Relaxed structures: TaB

One point defect at a time was put into TaB: B vacancy; Ta vacancy; B interstitial. The perfect cell has 28 atoms. Its lattice was held, and the atoms relaxed.

TaB (Cmcm), relaxed in PBEsol (VASP):
{"group": "Cmcm", "cell": {"a": 3.265, "b": 8.654, "c": 3.148}, "sites": [["B", "4c", 0, 0.4399, 0.75], ["Ta", "4c", 0, 0.1455, 0.75]]}

A neutral B vacancy in TaB (Cmcm), 28-atom cell, relaxed in PBEsol (VASP):
27
Lattice="-6.531 0 -3.1481 -4.8982 -4.3268 3.1481 -4.8982 4.3268 3.1481" pbc="T T T"
Ta -9.796 -1.257 -0.796
Ta -6.524 -1.261 -0.788
B -8.156 0.515 -0.782
B -4.898 0.548 -0.738
Ta -11.404 -3.084 0.792
Ta -8.189 -3.084 0.782
B -11.434 -0.531 0.793
B -8.159 -0.531 0.781
B -4.9 -0.513 0.78
B -1.609 -0.522 0.783
Ta -9.796 1.221 0.787
Ta -6.53 1.267 0.8
Ta -3.262 1.266 0.797
B -14.695 0.548 2.312
B -6.531 -3.805 2.361
Ta -13.069 -1.261 2.362
Ta -9.797 -1.257 2.37
Ta -6.531 -1.266 2.361
B -11.437 0.515 2.356
B -8.166 0.513 2.35
B -4.896 0.513 2.372
Ta -8.179 3.081 2.351
Ta -4.883 3.081 2.371
B -11.453 -0.522 3.939
B -8.162 -0.513 3.942
Ta -9.8 1.266 3.925
Ta -6.532 1.267 3.922

A neutral Ta vacancy in TaB (Cmcm), 28-atom cell, relaxed in PBEsol (VASP):
27
Lattice="-6.531 0 -3.1481 -4.8982 -4.3268 3.1481 -4.8982 4.3268 3.1481" pbc="T T T"
Ta -6.519 -1.285 -0.811
Ta -9.805 -1.214 -0.756
B -8.161 0.498 -0.789
B -4.896 0.529 -0.8
Ta -11.437 -3.066 0.795
Ta -8.156 -3.066 0.779
B -11.415 -0.477 0.796
B -8.178 -0.477 0.778
B -4.903 -0.538 0.782
B -1.634 -0.536 0.778
Ta -3.267 1.247 0.788
Ta -6.495 1.256 0.782
B -9.796 3.881 0.787
Ta -9.788 -1.214 2.33
B -8.172 0.525 2.345
Ta -8.187 3.041 2.348
B -6.531 -3.85 2.361
Ta -13.074 -1.285 2.385
Ta -6.531 -1.252 2.361
B -14.697 0.529 2.374
B -11.432 0.498 2.363
B -4.89 0.525 2.377
Ta -4.875 3.041 2.375
B -11.428 -0.536 3.944
B -8.159 -0.538 3.94
Ta -9.794 1.247 3.934
Ta -6.567 1.256 3.94

A neutral B interstitial in TaB (Cmcm), 28-atom cell, relaxed in PBEsol (VASP):
29
Lattice="-6.531 0 -3.1481 -4.8982 -4.3268 3.1481 -4.8982 4.3268 3.1481" pbc="T T T"
Ta -9.766 -1.23 -0.762
B -4.922 0.513 -0.779
B -8.17 0.69 -0.821
Ta -6.58 -1.22 -0.743
Ta -8.164 -3.372 0.787
Ta -11.424 -3.054 0.777
B -8.164 -1.474 0.787
B -11.421 -0.499 0.777
B -4.907 -0.499 0.797
B -1.632 -0.494 0.795
B -8.164 0.011 0.787
Ta -3.273 1.268 0.777
Ta -9.861 1.365 0.786
Ta -6.466 1.365 0.788
B -9.858 3.75 0.798
Ta -13.061 -1.261 2.314
Ta -9.747 -1.22 2.317
Ta -6.561 -1.23 2.336
B -14.705 0.517 2.341
B -6.521 -3.81 2.381
B -11.406 0.513 2.353
B -4.898 0.537 2.361
B -8.157 0.69 2.395
Ta -8.165 3.066 2.408
Ta -4.898 3.091 2.361
B -11.368 -0.577 3.925
B -8.164 -0.494 3.927
Ta -9.802 1.273 3.945
Ta -6.523 1.268 3.945
